Relaxed structures: Co2ZrSi2

In Co2ZrSi2, every Zr atom was replaced by Ti or V. Each began in the structure of Co2ZrSi2, and the atoms and the lattice relaxed within its symmetry.

Co2ZrSi2 (I4/mmm), relaxed in r2SCAN (our DFT code):
{"group": "I4/mmm", "cell": {"a": 3.719, "c": 9.601}, "sites": [["Co", "4d", 0, 0.5, 0.25], ["Si", "4e", 0, 0, 0.3772], ["Zr", "2a", 0, 0, 0]]}

Co2ZrSi2 (I4/mmm), relaxed in LDA (VASP):
{"group": "I4/mmm", "cell": {"a": 3.683, "c": 9.52}, "sites": [["Co", "4d", 0, 0.5, 0.25], ["Si", "4e", 0, 0, 0.3775], ["Zr", "2a", 0, 0, 0]]}

Co2ZrSi2 (I4/mmm), relaxed in MS1 (VASP):
{"group": "I4/mmm", "cell": {"a": 3.718, "c": 9.56}, "sites": [["Co", "4d", 0, 0.5, 0.25], ["Si", "4e", 0, 0, 0.3776], ["Zr", "2a", 0, 0, 0]]}

Co2ZrSi2 (I4/mmm), relaxed in HSE06 (our DFT code):
{"group": "I4/mmm", "cell": {"a": 3.708, "c": 9.535}, "sites": [["Co", "4d", 0, 0.5, 0.25], ["Si", "4e", 0, 0, 0.3759], ["Zr", "2a", 0, 0, 0]]}

Co2TiSi2 (I4/mmm), relaxed in LDA (VASP):
{"group": "I4/mmm", "cell": {"a": 3.588, "c": 9.491}, "sites": [["Co", "4d", 0, 0.5, 0.25], ["Si", "4e", 0, 0, 0.3807], ["Ti", "2a", 0, 0, 0]]}

Co2TiSi2 (I4/mmm), relaxed in MS1 (VASP):
{"group": "I4/mmm", "cell": {"a": 3.631, "c": 9.496}, "sites": [["Co", "4d", 0, 0.5, 0.25], ["Si", "4e", 0, 0, 0.3803], ["Ti", "2a", 0, 0, 0]]}

Co2TiSi2 (I4/mmm), relaxed in HSE06 (our DFT code):
{"group": "I4/mmm", "cell": {"a": 3.616, "c": 9.453}, "sites": [["Co", "4d", 0, 0.5, 0.25], ["Si", "4e", 0, 0, 0.3789], ["Ti", "2a", 0, 0, 0]]}

Co2VSi2 (I4/mmm), relaxed in PBEsol (our DFT code):
{"group": "I4/mmm", "cell": {"a": 3.529, "c": 9.67}, "sites": [["Co", "4d", 0, 0.5, 0.25], ["Si", "4e", 0, 0, 0.3833], ["V", "2a", 0, 0, 0]]}

Co2VSi2 (I4/mmm), relaxed in LDA (VASP):
{"group": "I4/mmm", "cell": {"a": 3.506, "c": 9.611}, "sites": [["Co", "4d", 0, 0.5, 0.25], ["Si", "4e", 0, 0, 0.3832], ["V", "2a", 0, 0, 0]]}

Co2VSi2 (I4/mmm), relaxed in MS1 (VASP):
{"group": "I4/mmm", "cell": {"a": 3.543, "c": 9.604}, "sites": [["Co", "4d", 0, 0.5, 0.25], ["Si", "4e", 0, 0, 0.3828], ["V", "2a", 0, 0, 0]]}

Co2VSi2 (I4/mmm), relaxed in HSE06 (our DFT code):
{"group": "I4/mmm", "cell": {"a": 3.531, "c": 9.557}, "sites": [["Co", "4d", 0, 0.5, 0.25], ["Si", "4e", 0, 0, 0.381], ["V", "2a", 0, 0, 0]]}

Co2VSi2 (I4/mmm), held on the lattice of Co2ZrSi2, spin-polarized, relaxed in r2SCAN (our DFT code):
{"group": "I4/mmm", "cell": {"a": 3.719, "c": 9.601}, "sites": [["Co", "4d", 0, 0.5, 0.25], ["Si", "4e", 0, 0, 0.3764], ["V", "2a", 0, 0, 0]]}

Co2VSi2 (I4/mmm), held on the lattice of Co2ZrSi2, spin-polarized, relaxed in PBEsol (our DFT code):
{"group": "I4/mmm", "cell": {"a": 3.703, "c": 9.583}, "sites": [["Co", "4d", 0, 0.5, 0.25], ["Si", "4e", 0, 0, 0.3791], ["V", "2a", 0, 0, 0]]}

Co2VSi2 (I4/mmm), held on the lattice of Co2ZrSi2, spin-polarized, relaxed in LDA (VASP) (doubtful):
{"group": "I4/mmm", "cell": {"a": 3.683, "c": 9.52}, "sites": [["Co", "4d", 0, 0.5, 0.25], ["Si", "4e", 0, 0, 0.3793], ["V", "2a", 0, 0, 0]]}

Co2VSi2 (I4/mmm), held on the lattice of Co2ZrSi2, spin-polarized, relaxed in MS1 (VASP):
{"group": "I4/mmm", "cell": {"a": 3.718, "c": 9.56}, "sites": [["Co", "4d", 0, 0.5, 0.25], ["Si", "4e", 0, 0, 0.3774], ["V", "2a", 0, 0, 0]]}

Co2VSi2 (I4/mmm), held on the lattice of Co2ZrSi2, spin-polarized, relaxed in HSE06 (our DFT code):
{"group": "I4/mmm", "cell": {"a": 3.708, "c": 9.537}, "sites": [["Co", "4d", 0, 0.5, 0.25], ["Si", "4e", 0, 0, 0.3748], ["V", "2a", 0, 0, 0]]}
